Relaxed structures: ZrVCo4

One point defect at a time was put into ZrVCo4: Co-on-V antisite; Co vacancy. The perfect cell has 24 atoms. Its lattice was held, and the atoms relaxed.

ZrVCo4 (F-43m), spin-polarized, relaxed in r2SCAN (our DFT code):
{"group": "F-43m", "cell": {"a": 6.787}, "sites": [["Co", "16e", 0.1244, 0.1244, 0.3756], ["V", "4d", 0.25, 0.25, 0.75], ["Zr", "4a", 0, 0, 0]]}

ZrVCo4 (F-43m), spin-polarized, relaxed in PBEsol (Quantum ESPRESSO) (doubtful):
{"group": "F-43m", "cell": {"a": 6.642}, "sites": [["Co", "16e", 0.1245, 0.1245, 0.3755], ["V", "4d", 0.25, 0.25, 0.75], ["Zr", "4a", 0, 0, 0]]}

A neutral Co-on-V antisite in ZrVCo4 (F-43m), 24-atom cell, spin-polarized, relaxed in r2SCAN (our DFT code):
{"group": "P-43m", "cell": {"a": 6.787}, "sites": [["Co", "1b", 0.5, 0.5, 0.5], ["Co", "4e", 0.1265, 0.1265, 0.1265], ["Co", "12i", 0.1262, 0.3756, 0.3756], ["V", "3d", 0, 0, 0.5], ["Zr", "4e", 0.2553, 0.2553, 0.7447]]}

A neutral Co-on-V antisite in ZrVCo4 (F-43m), 24-atom cell, spin-polarized, relaxed in PBEsol (Quantum ESPRESSO) (doubtful):
{"group": "P-43m", "cell": {"a": 6.642}, "sites": [["Co", "1b", 0.5, 0.5, 0.5], ["Co", "4e", 0.1247, 0.1247, 0.1247], ["Co", "12i", 0.1231, 0.3723, 0.3723], ["V", "3d", 0, 0, 0.5], ["Zr", "4e", 0.2575, 0.2575, 0.7425]]}
